Relaxed structures: Ru20CuRh11Pt8

A second Cu atom was put on Rh sites at different distances from the first, in Cu-doped Ru5Rh3Pt2. All runs used one cell of 40 atoms, in which the atoms and the lattice relaxed.

Ru20CuRh11Pt8 (P3m1), relaxed in r2SCAN:
{"group": "P3m1", "cell": {"a": 5.436, "c": 21.756}, "sites": [["Cu", "1a", 0, 0, 0.9507], ["Pt", "1a", 0, 0, 0.7489], ["Pt", "1b", "1/3", "2/3", 0.0528], ["Pt", "3d", 0.3336, 0.1668, 0.0527], ["Pt", "3d", 0.5002, 0.0005, 0.7499], ["Rh", "1a", 0, 0, 0.3507], ["Rh", "1b", "1/3", "2/3", 0.643], ["Rh", "3d", 0.0001, 0.5, 0.3508], ["Rh", "3d", 0.0003, 0.5001, 0.9468], ["Rh", "3d", 0.3338, 0.1669, 0.6428], ["Ru", "1a", 0, 0, 0.1568], ["Ru", "1a", 0, 0, 0.5453], ["Ru", "1b", "1/3", "2/3", 0.2504], ["Ru", "1b", "1/3", "2/3", 0.4504], ["Ru", "1b", "1/3", "2/3", 0.8528], ["Ru", "3d", 0.0017, 0.5008, 0.1573], ["Ru", "3d", 0.3244, 0.1622, 0.852], ["Ru", "3d", 0.3332, 0.1666, 0.4505], ["Ru", "3d", 0.3333, 0.1667, 0.2507], ["Ru", "3d", 0.5002, 0.0004, 0.5457]]}

Ru20CuRh11Pt8 (P3m1), relaxed in PBEsol:
{"group": "P3m1", "cell": {"a": 5.409, "c": 21.647}, "sites": [["Cu", "1a", 0, 0, 0.9504], ["Pt", "1a", 0, 0, 0.7492], ["Pt", "1b", "1/3", "2/3", 0.0526], ["Pt", "3d", 0.3335, 0.1668, 0.0526], ["Pt", "3d", 0.5002, 0.0004, 0.7499], ["Rh", "1a", 0, 0, 0.3506], ["Rh", "1b", "1/3", "2/3", 0.6434], ["Rh", "3d", 0.0001, 0.5, 0.3507], ["Rh", "3d", 0.0004, 0.5002, 0.9472], ["Rh", "3d", 0.3337, 0.1668, 0.6433], ["Ru", "1a", 0, 0, 0.1563], ["Ru", "1a", 0, 0, 0.5456], ["Ru", "1b", "1/3", "2/3", 0.2504], ["Ru", "1b", "1/3", "2/3", 0.4504], ["Ru", "1b", "1/3", "2/3", 0.8527], ["Ru", "3d", 0.0014, 0.5007, 0.1568], ["Ru", "3d", 0.326, 0.163, 0.8519], ["Ru", "3d", 0.3332, 0.1666, 0.4504], ["Ru", "3d", 0.3333, 0.1667, 0.2507], ["Ru", "3d", 0.5001, 0.0003, 0.5459]]}

Ru20CuRh11Pt8 (P3m1), relaxed in r2SCAN+rVV10:
{"group": "P3m1", "cell": {"a": 5.42, "c": 21.688}, "sites": [["Cu", "1a", 0, 0, 0.9507], ["Pt", "1a", 0, 0, 0.749], ["Pt", "1b", "1/3", "2/3", 0.0527], ["Pt", "3d", 0.3335, 0.1668, 0.0525], ["Pt", "3d", 0.5002, 0.0004, 0.7499], ["Rh", "1a", 0, 0, 0.3507], ["Rh", "1b", "1/3", "2/3", 0.6432], ["Rh", "3d", 0.0001, 0.5, 0.3508], ["Rh", "3d", 0.0004, 0.5002, 0.947], ["Rh", "3d", 0.3338, 0.1669, 0.6431], ["Ru", "1a", 0, 0, 0.1565], ["Ru", "1a", 0, 0, 0.5455], ["Ru", "1b", "1/3", "2/3", 0.2504], ["Ru", "1b", "1/3", "2/3", 0.4504], ["Ru", "1b", "1/3", "2/3", 0.8528], ["Ru", "3d", 0.0014, 0.5007, 0.157], ["Ru", "3d", 0.3249, 0.1625, 0.852], ["Ru", "3d", 0.3332, 0.1666, 0.4505], ["Ru", "3d", 0.3333, 0.1667, 0.2507], ["Ru", "3d", 0.5002, 0.0004, 0.5458]]}

Ru10CuRh5Pt4 (Pm), close pair, relaxed in r2SCAN:
{"group": "Pm", "cell": {"a": 4.705, "b": 2.716, "c": 21.73, "beta": 90.06}, "sites": [["Cu", "1a", 0.6641, 0, 0.9502], ["Pt", "1a", 0.3346, 0, 0.0517], ["Pt", "1a", 0.6679, 0, 0.7498], ["Pt", "1b", 0.1667, 0.5, 0.7507], ["Pt", "1b", 0.8353, 0.5, 0.052], ["Rh", "1a", 0.3345, 0, 0.6434], ["Rh", "1a", 0.6664, 0, 0.3506], ["Rh", "1b", 0.1618, 0.5, 0.9465], ["Rh", "1b", 0.1666, 0.5, 0.3507], ["Rh", "1b", 0.835, 0.5, 0.643], ["Ru", "1a", 0.3335, 0, 0.25], ["Ru", "1a", 0.334, 0, 0.4505], ["Ru", "1a", 0.3422, 0, 0.8529], ["Ru", "1a", 0.6647, 0, 0.1564], ["Ru", "1a", 0.6676, 0, 0.5456], ["Ru", "1b", 0.1672, 0.5, 0.5459], ["Ru", "1b", 0.1675, 0.5, 0.1572], ["Ru", "1b", 0.8241, 0.5, 0.8519], ["Ru", "1b", 0.8328, 0.5, 0.2505], ["Ru", "1b", 0.8336, 0.5, 0.4505]]}

Ru10CuRh5Pt4 (Pm), close pair, relaxed in PBEsol:
{"group": "Pm", "cell": {"a": 4.68, "b": 2.703, "c": 21.623, "beta": 90.06}, "sites": [["Cu", "1a", 0.665, 0, 0.95], ["Pt", "1a", 0.3343, 0, 0.0517], ["Pt", "1a", 0.6679, 0, 0.7499], ["Pt", "1b", 0.1668, 0.5, 0.7506], ["Pt", "1b", 0.835, 0.5, 0.0519], ["Rh", "1a", 0.3341, 0, 0.6438], ["Rh", "1a", 0.666, 0, 0.3505], ["Rh", "1b", 0.1638, 0.5, 0.9469], ["Rh", "1b", 0.1662, 0.5, 0.3506], ["Rh", "1b", 0.8345, 0.5, 0.6434], ["Ru", "1a", 0.3331, 0, 0.2501], ["Ru", "1a", 0.3336, 0, 0.4504], ["Ru", "1a", 0.3415, 0, 0.8527], ["Ru", "1a", 0.6649, 0, 0.1559], ["Ru", "1a", 0.6672, 0, 0.5459], ["Ru", "1b", 0.1669, 0.5, 0.5461], ["Ru", "1b", 0.167, 0.5, 0.1567], ["Ru", "1b", 0.8266, 0.5, 0.8519], ["Ru", "1b", 0.8324, 0.5, 0.2505], ["Ru", "1b", 0.8332, 0.5, 0.4505]]}

Ru10CuRh5Pt4 (Cm), middle pair, relaxed in r2SCAN:
{"group": "Cm", "cell": {"a": 9.407, "b": 5.431, "c": 21.732, "beta": 90.01}, "sites": [["Cu", "2a", 0.1659, 0, 0.6458], ["Cu", "2a", 0.3331, 0, 0.9503], ["Pt", "2a", 0.1664, 0, 0.0526], ["Pt", "2a", 0.1665, 0.5, 0.0527], ["Pt", "2a", 0.3331, 0, 0.7478], ["Pt", "2a", 0.3337, 0.5, 0.7487], ["Pt", "4b", 0.0832, 0.2503, 0.7489], ["Pt", "4b", 0.4166, 0.2501, 0.0525], ["Rh", "2a", 0.1669, 0.5, 0.643], ["Rh", "2a", 0.3334, 0.5, 0.3515], ["Rh", "2a", 0.3335, 0, 0.3509], ["Rh", "2a", 0.3335, 0.5, 0.9464], ["Rh", "4b", 0.0835, 0.25, 0.351], ["Rh", "4b", 0.0835, 0.2505, 0.9464], ["Rh", "4b", 0.4165, 0.2506, 0.6427], ["Ru", "2a", 0.1666, 0, 0.2511], ["Ru", "2a", 0.1668, 0.5, 0.2505], ["Ru", "2a", 0.167, 0, 0.4511], ["Ru", "2a", 0.1675, 0.5, 0.451], ["Ru", "2a", 0.1679, 0.5, 0.8525], ["Ru", "2a", 0.1707, 0, 0.8511], ["Ru", "2a", 0.3312, 0, 0.5458], ["Ru", "2a", 0.3325, 0.5, 0.1574], ["Ru", "2a", 0.3334, 0, 0.1568], ["Ru", "2a", 0.3335, 0.5, 0.5467], ["Ru", "4b", 0.0836, 0.2513, 0.1573], ["Ru", "4b", 0.0846, 0.2464, 0.5459], ["Ru", "4b", 0.4138, 0.2444, 0.8516], ["Ru", "4b", 0.4164, 0.2509, 0.4511], ["Ru", "4b", 0.4167, 0.2501, 0.2508]]}

Ru10CuRh5Pt4 (Cm), middle pair, relaxed in PBEsol:
{"group": "Cm", "cell": {"a": 9.361, "b": 5.405, "c": 21.623, "beta": 90.0}, "sites": [["Cu", "2a", 0.1659, 0, 0.6458], ["Cu", "2a", 0.3333, 0, 0.95], ["Pt", "2a", 0.1664, 0, 0.0525], ["Pt", "2a", 0.1666, 0.5, 0.0524], ["Pt", "2a", 0.3332, 0, 0.7482], ["Pt", "2a", 0.3336, 0.5, 0.7487], ["Pt", "4b", 0.0832, 0.2503, 0.749], ["Pt", "4b", 0.4166, 0.25, 0.0524], ["Rh", "2a", 0.1668, 0.5, 0.6434], ["Rh", "2a", 0.3334, 0.5, 0.3514], ["Rh", "2a", 0.3335, 0, 0.3508], ["Rh", "2a", 0.3335, 0.5, 0.9468], ["Rh", "4b", 0.0835, 0.25, 0.3509], ["Rh", "4b", 0.0836, 0.2506, 0.9468], ["Rh", "4b", 0.4164, 0.2505, 0.6431], ["Ru", "2a", 0.1667, 0, 0.2511], ["Ru", "2a", 0.1668, 0.5, 0.2505], ["Ru", "2a", 0.1669, 0, 0.451], ["Ru", "2a", 0.1673, 0.5, 0.4509], ["Ru", "2a", 0.1678, 0.5, 0.8523], ["Ru", "2a", 0.1701, 0, 0.8511], ["Ru", "2a", 0.3313, 0, 0.546], ["Ru", "2a", 0.3326, 0.5, 0.1568], ["Ru", "2a", 0.3334, 0, 0.1563], ["Ru", "2a", 0.3334, 0.5, 0.547], ["Ru", "4b", 0.0836, 0.251, 0.1567], ["Ru", "4b", 0.0844, 0.2468, 0.5462], ["Ru", "4b", 0.4144, 0.2456, 0.8515], ["Ru", "4b", 0.4164, 0.2508, 0.451], ["Ru", "4b", 0.4167, 0.2501, 0.2509]]}

Ru10CuRh5Pt4 (P3m1), far pair, relaxed in r2SCAN:
{"group": "P3m1", "cell": {"a": 5.432, "c": 21.731}, "sites": [["Cu", "1b", "1/3", "2/3", 0.9508], ["Cu", "1c", "2/3", "1/3", 0.6461], ["Pt", "1b", "1/3", "2/3", 0.7475], ["Pt", "1c", "2/3", "1/3", 0.0527], ["Pt", "3d", 0.1665, 0.3329, 0.0525], ["Pt", "3d", 0.3321, 0.166, 0.7491], ["Rh", "1b", "1/3", "2/3", 0.3514], ["Rh", "3d", 0.1668, 0.3336, 0.6427], ["Rh", "3d", 0.3335, 0.1668, 0.3509], ["Rh", "3d", 0.3335, 0.1668, 0.9463], ["Ru", "1b", "1/3", "2/3", 0.1568], ["Ru", "1b", "1/3", "2/3", 0.5464], ["Ru", "1c", "2/3", "1/3", 0.2507], ["Ru", "1c", "2/3", "1/3", 0.451], ["Ru", "1c", "2/3", "1/3", 0.852], ["Ru", "3d", 0.1667, 0.3335, 0.2508], ["Ru", "3d", 0.1675, 0.335, 0.451], ["Ru", "3d", 0.1728, 0.3455, 0.8517], ["Ru", "3d", 0.3348, 0.1674, 0.1572], ["Ru", "3d", 0.338, 0.169, 0.5459]]}

Ru10CuRh5Pt4 (P3m1), far pair, relaxed in PBEsol:
{"group": "P3m1", "cell": {"a": 5.405, "c": 21.623}, "sites": [["Cu", "1b", "1/3", "2/3", 0.9505], ["Cu", "1c", "2/3", "1/3", 0.6461], ["Pt", "1b", "1/3", "2/3", 0.7478], ["Pt", "1c", "2/3", "1/3", 0.0524], ["Pt", "3d", 0.1665, 0.333, 0.0524], ["Pt", "3d", 0.3323, 0.1661, 0.7491], ["Rh", "1b", "1/3", "2/3", 0.3513], ["Rh", "3d", 0.1668, 0.3336, 0.6432], ["Rh", "3d", 0.3335, 0.1667, 0.3508], ["Rh", "3d", 0.3337, 0.1668, 0.9467], ["Ru", "1b", "1/3", "2/3", 0.1563], ["Ru", "1b", "1/3", "2/3", 0.5467], ["Ru", "1c", "2/3", "1/3", 0.2507], ["Ru", "1c", "2/3", "1/3", 0.4509], ["Ru", "1c", "2/3", "1/3", 0.8518], ["Ru", "3d", 0.1668, 0.3336, 0.2508], ["Ru", "3d", 0.1674, 0.3347, 0.4509], ["Ru", "3d", 0.1718, 0.3437, 0.8516], ["Ru", "3d", 0.3347, 0.1673, 0.1567], ["Ru", "3d", 0.3376, 0.1688, 0.5461]]}

Ru10CuRh5Pt4 (P3m1), far pair, relaxed in r2SCAN+rVV10:
{"group": "P3m1", "cell": {"a": 5.415, "c": 21.663}, "sites": [["Cu", "1b", "1/3", "2/3", 0.9507], ["Cu", "1c", "2/3", "1/3", 0.6462], ["Pt", "1b", "1/3", "2/3", 0.7477], ["Pt", "1c", "2/3", "1/3", 0.0526], ["Pt", "3d", 0.1665, 0.333, 0.0524], ["Pt", "3d", 0.3322, 0.1661, 0.749], ["Rh", "1b", "1/3", "2/3", 0.3514], ["Rh", "3d", 0.1669, 0.3337, 0.643], ["Rh", "3d", 0.3335, 0.1667, 0.3509], ["Rh", "3d", 0.3337, 0.1669, 0.9465], ["Ru", "1b", "1/3", "2/3", 0.1565], ["Ru", "1b", "1/3", "2/3", 0.5466], ["Ru", "1c", "2/3", "1/3", 0.2507], ["Ru", "1c", "2/3", "1/3", 0.451], ["Ru", "1c", "2/3", "1/3", 0.8519], ["Ru", "3d", 0.1668, 0.3336, 0.2508], ["Ru", "3d", 0.1674, 0.3348, 0.451], ["Ru", "3d", 0.1722, 0.3445, 0.8517], ["Ru", "3d", 0.3347, 0.1673, 0.1569], ["Ru", "3d", 0.3379, 0.169, 0.5461]]}
